Computed properties of Lu2NiSi3 (P-6m2)

Lu2NiSi3 was built from Nd2NiSi3 (P-6m2) by replacing Nd by Lu.

PBEsol: plane-wave DFT (VASP), gave the structure
PET-OMat-S: machine-learned potential, relaxed for itself

Computing times, on virtual CPUs of a shared server
Method | k-points | One run
PBEsol (VASP) | 12×12×5 | 88 s on 2 CPUs
r2SCAN (VASP) | 12×12×5 | 3.6 min on 4 CPUs
PET-OMat-S | n/a | under 1 s on 1 CPU
One run is the wall time to compute the 6-atom cell from scratch, at fixed geometry with those k-points, plus any analysis of its bands, orbitals and charges, which differs between methods.

The density of states is a broadened average over interpolated bands, and can be 20% or more from the value at the Fermi level itself. The properties listed below are for a state with no moment on Ni.

Property | PBEsol | PET-OMat-S
Formation energy (eV/atom) | −0.695 | −0.652
Volume per atom (Å³) | 16.97 | 17.48
Bulk modulus (GPa) | n/a | 99
Density of states at E_F (states/eV per atom) | 0.69 | n/a

It has no band gap in PBEsol, and the states at the Fermi level are mainly Lu d and Ni d.

At 0 K, PET-OMat-S finds no imaginary vibration in a supercell of 24 atoms.

{"space_group": "P-6m2 (No. 187)", "abc_angstrom": [3.948, 3.948, 7.546], "angles": [90, 90, 120], "sites": [["Si", "1b", 0, 0, 0.5], ["Si", "1c", 0.3333, 0.6667, 0], ["Si", "1d", 0.3333, 0.6667, 0.5], ["Ni", "1a", 0, 0, 0], ["Lu", "2i", 0.6667, 0.3333, 0.2427]]}